Relaxed structures: CaRhN

In CaRhN, a fraction x of the Ca atoms was replaced by Mg. Every composition used one cell of 12 atoms with 4 of these sites, and the atoms and the lattice relaxed.

CaRhN (P42/mmc), relaxed in AM05 (VASP):
{"group": "P4_2/mmc", "cell": {"a": 3.718, "c": 6.839}, "sites": [["Ca", "2e", 0, 0, 0.25], ["N", "2c", 0, 0.5, 0], ["Rh", "2b", 0.5, 0.5, 0]]}

CaRhN (P42/mmc), relaxed in MS-B86bl (VASP):
{"group": "P4_2/mmc", "cell": {"a": 3.741, "c": 7.143}, "sites": [["Ca", "2e", 0, 0, 0.25], ["N", "2c", 0, 0.5, 0], ["Rh", "2b", 0.5, 0.5, 0]]}

Ca3MgRh4N4 (I-42m), relaxed in PBEsol (our DFT code):
{"group": "I-42m", "cell": {"a": 5.265, "c": 12.902}, "sites": [["Ca", "2b", 0, 0, 0.5], ["Ca", "4e", 0, 0, 0.2502], ["Mg", "2a", 0, 0, 0], ["N", "8i", 0.2385, 0.2385, 0.8819], ["Rh", "8h", 0, 0.5, 0.1152]]}

Ca3MgRh4N4 (I-42m), relaxed in MS-B86bl (VASP):
{"group": "I-42m", "cell": {"a": 5.292, "c": 13.451}, "sites": [["Ca", "2b", 0, 0, 0.5], ["Ca", "4e", 0, 0, 0.25], ["Mg", "2a", 0, 0, 0], ["N", "8i", 0.238, 0.238, 0.8833], ["Rh", "8h", 0, 0.5, 0.1129]]}

Ca3MgRh4N4 (I-42m), relaxed in HSE06 (our DFT code):
{"group": "I-42m", "cell": {"a": 5.237, "c": 13.459}, "sites": [["Ca", "2b", 0, 0, 0.5], ["Ca", "4e", 0, 0, 0.2499], ["Mg", "2a", 0, 0, 0], ["N", "8i", 0.2384, 0.2384, 0.8829], ["Rh", "8h", 0, 0.5, 0.1142]]}

Ca3MgRh4N4 (I-42m), relaxed in AM05 (SIESTA):
{"group": "I-42m", "cell": {"a": 5.291, "c": 12.937}, "sites": [["Ca", "2b", 0, 0, 0.5], ["Ca", "4e", 0, 0, 0.2501], ["Mg", "2a", 0, 0, 0], ["N", "8i", 0.239, 0.239, 0.8815], ["Rh", "8h", 0, 0.5, 0.115]]}

CaMgRh2N2 (Fmmm), relaxed in AM05 (VASP):
{"group": "Fmmm", "cell": {"a": 7.424, "b": 7.432, "c": 12.34}, "sites": [["Ca", "8i", 0, 0, 0.3754], ["Mg", "8i", 0, 0, 0.1226], ["N", "8c", 0, 0.25, 0.25], ["N", "8g", 0.2277, 0, 0], ["Rh", "8e", 0.25, 0.25, 0], ["Rh", "8f", 0.25, 0.25, 0.25]]}

CaMgRh2N2 (Fmmm), relaxed in MS-B86bl (VASP):
{"group": "Fmmm", "cell": {"a": 7.475, "b": 7.497, "c": 12.651}, "sites": [["Ca", "8i", 0, 0, 0.3753], ["Mg", "8i", 0, 0, 0.1219], ["N", "8c", 0, 0.25, 0.25], ["N", "8g", 0.227, 0, 0], ["Rh", "8e", 0.25, 0.25, 0], ["Rh", "8f", 0.25, 0.25, 0.25]]}

CaMgRh2N2 (Fmmm), relaxed in HSE06 (our DFT code):
{"group": "Fmmm", "cell": {"a": 7.417, "b": 7.434, "c": 12.535}, "sites": [["Ca", "8i", 0, 0, 0.3752], ["Mg", "8i", 0, 0, 0.1218], ["N", "8c", 0, 0.25, 0.25], ["N", "8g", 0.2277, 0, 0], ["Rh", "8e", 0.25, 0.25, 0], ["Rh", "8f", 0.25, 0.25, 0.25]]}

CaMgRh2N2 (Fmmm), relaxed in HISS (our DFT code):
{"group": "Fmmm", "cell": {"a": 7.394, "b": 7.418, "c": 12.515}, "sites": [["Ca", "8i", 0, 0, 0.3754], ["Mg", "8i", 0, 0, 0.1215], ["N", "8c", 0, 0.25, 0.25], ["N", "8g", 0.2279, 0, 0], ["Rh", "8e", 0.25, 0.25, 0], ["Rh", "8f", 0.25, 0.25, 0.25]]}

CaMg3Rh4N4 (I-42m), relaxed in PBEsol (our DFT code):
{"group": "I-42m", "cell": {"a": 5.236, "c": 11.972}, "sites": [["Ca", "2b", 0, 0, 0.5], ["Mg", "2a", 0, 0, 0], ["Mg", "4e", 0, 0, 0.2474], ["N", "8i", 0.2366, 0.2366, 0.1292], ["Rh", "8h", 0, 0.5, 0.1307]]}

CaMg3Rh4N4 (I-42m), relaxed in MS-B86bl (VASP):
{"group": "I-42m", "cell": {"a": 5.264, "c": 12.235}, "sites": [["Ca", "2b", 0, 0, 0.5], ["Mg", "2a", 0, 0, 0], ["Mg", "4e", 0, 0, 0.247], ["N", "8i", 0.2362, 0.2362, 0.1303], ["Rh", "8h", 0, 0.5, 0.1328]]}

CaMg3Rh4N4 (I-42m), relaxed in HSE06 (our DFT code):
{"group": "I-42m", "cell": {"a": 5.228, "c": 12.098}, "sites": [["Ca", "2b", 0, 0, 0.5], ["Mg", "2a", 0, 0, 0], ["Mg", "4e", 0, 0, 0.2467], ["N", "8i", 0.237, 0.237, 0.1301], ["Rh", "8h", 0, 0.5, 0.1321]]}

CaMg3Rh4N4 (I-42m), relaxed in AM05 (SIESTA):
{"group": "I-42m", "cell": {"a": 5.259, "c": 12.044}, "sites": [["Ca", "2b", 0, 0, 0.5], ["Mg", "2a", 0, 0, 0], ["Mg", "4e", 0, 0, 0.2478], ["N", "8i", 0.2371, 0.2371, 0.1291], ["Rh", "8h", 0, 0.5, 0.1311]]}

MgRhN (P42/mmc), relaxed in r2SCAN (our DFT code):
{"group": "P4_2/mmc", "cell": {"a": 3.7, "c": 5.828}, "sites": [["Mg", "2e", 0, 0, 0.25], ["N", "2c", 0, 0.5, 0], ["Rh", "2b", 0.5, 0.5, 0]]}

MgRhN (P42/mmc), relaxed in PBEsol (our DFT code):
{"group": "P4_2/mmc", "cell": {"a": 3.687, "c": 5.808}, "sites": [["Mg", "2e", 0, 0, 0.25], ["N", "2c", 0, 0.5, 0], ["Rh", "2b", 0.5, 0.5, 0]]}

MgRhN (P42/mmc), relaxed in AM05 (VASP):
{"group": "P4_2/mmc", "cell": {"a": 3.68, "c": 5.812}, "sites": [["Mg", "2e", 0, 0, 0.25], ["N", "2c", 0, 0.5, 0], ["Rh", "2b", 0.5, 0.5, 0]]}

MgRhN (P42/mmc), relaxed in MS-B86bl (VASP):
{"group": "P4_2/mmc", "cell": {"a": 3.706, "c": 5.882}, "sites": [["Mg", "2e", 0, 0, 0.25], ["N", "2c", 0, 0.5, 0], ["Rh", "2b", 0.5, 0.5, 0]]}

MgRhN (P42/mmc), relaxed in HSE06 (our DFT code):
{"group": "P4_2/mmc", "cell": {"a": 3.682, "c": 5.827}, "sites": [["Mg", "2e", 0, 0, 0.25], ["N", "2c", 0, 0.5, 0], ["Rh", "2b", 0.5, 0.5, 0]]}

MgRhN (P42/mmc), relaxed in HISS (our DFT code):
{"group": "P4_2/mmc", "cell": {"a": 3.673, "c": 5.813}, "sites": [["Mg", "2e", 0, 0, 0.25], ["N", "2c", 0, 0.5, 0], ["Rh", "2b", 0.5, 0.5, 0]]}
